Tetragonal LaSiGeTaO8 from first principles

LaSiGeTaO8 was modelled from LaSi2TaO8 (I-4m2; itself made from HfSiO4 by substitution) by replacing 50% of the Si by Ge in an ordered pattern.

The geometry is from PBEsol (GPAW, 800 eV cutoff) under symmetry constraints. Single-point runs followed with the hybrid HSE06 (VASP). Values from the machine-learned potential MACE-MPA-0 follow a separate relaxation.

Computing times, on virtual CPUs of a shared server
Method | k-points | One run
PBEsol (GPAW) | 5×5×5 | 6 min on 2 CPUs
r2SCAN (VASP) | 5×5×5 | not given
HSE06 (VASP) | 3×3×3 | not given
MACE-MPA-0 | n/a | under 1 s on 1 CPU
One run is the wall time to compute the 12-atom cell from scratch, at fixed geometry with those k-points, plus any analysis of its bands, orbitals and charges, which differs between methods.

The crystal is tetragonal (I-4m2). Its primitive cell in POSCAR format:
LaSiGeTaO8
1.0
-3.4757 3.4757 3.066
3.4757 -3.4757 3.066
3.4757 3.4757 -3.066
O Ge Si La Ta
8 1 1 1 1
Direct
0.1452 0.3399 0.8053
0.0349 0.704 0.6691
0.0349 0.3658 0.3309
0.5347 0.3399 0.1947
0.6601 0.4653 0.8053
0.6342 0.9651 0.6691
0.296 0.9651 0.3309
0.6601 0.8548 0.1947
0.25 0.75 0.5
0.5 0.5 0
0 0 0
0.75 0.25 0.5

Band gap (eV): PBEsol gives 3.09, HSE06 gives 4.70
Formation energy (eV/atom): PBEsol gives −2.586, MACE-MPA-0 gives −2.733
Volume per atom (Å³): PBEsol gives 12.35, MACE-MPA-0 gives 12.64
Bulk modulus (GPa): MACE-MPA-0 gives 162
Shear modulus (GPa): MACE-MPA-0 gives 46

In PBEsol the gap is indirect; the valence edge is mainly O p; the conduction edge is mainly Ta d.

At 0 K, local-orbital PBE in the program CP2K finds no imaginary vibration at the zone centre. Its PBEsol energy of mixing from LaSi2TaO8 and LaGe2TaO8 in the I-4m2 structure is +12 meV/atom.